Computed properties of LiTiPt6 (P4/mmm)

LiTiPt6 was built from MgTiPt6 (P4/mmm) by replacing Mg by Li.

The geometry is from r2SCAN (VASP, 520 eV cutoff) under symmetry constraints. Values from the machine-learned potential PET-OMat-S follow a separate relaxation.

Computing times, on virtual CPUs of a shared Intel Xeon server
Method | k-points | One run
r2SCAN (VASP) | 10×10×5 | not given
r2SCAN (GPAW) | 10×10×5 | 2.6 min on 8 CPUs
rMS-RPBEl (VASP) | 10×10×5 | not given
PET-OMat-S | n/a | under 1 s on 1 CPU
One run is the wall time to compute the 8-atom cell from scratch, at fixed geometry with those k-points, plus any analysis of its bands, orbitals and charges, which differs between methods.

The density of states is a broadened average over interpolated bands, and can be 20% or more from the value at the Fermi level itself.

{"space_group": "P4/mmm (No. 123)", "abc_angstrom": [3.901, 3.901, 7.702], "angles": [90, 90, 90], "sites": [["Li", "1a", 0, 0, 0], ["Ti", "1b", 0, 0, 0.5], ["Pt", "1c", 0.5, 0.5, 0], ["Pt", "1d", 0.5, 0.5, 0.5], ["Pt", "4i", 0, 0.5, 0.2491]]}

Method | Formation energy (eV/atom) | Volume per atom (Å³) | Bulk modulus (GPa) | Density of states at E_F (states/eV per atom)
r2SCAN | −0.720 | 14.65 | n/a | 0.75
PET-OMat-S | −0.680 | 14.91 | 200 | n/a

It has no band gap in r2SCAN, and the states at the Fermi level are mainly Pt d.

At 0 K, PET-OMat-S finds no imaginary vibration in a supercell of 32 atoms.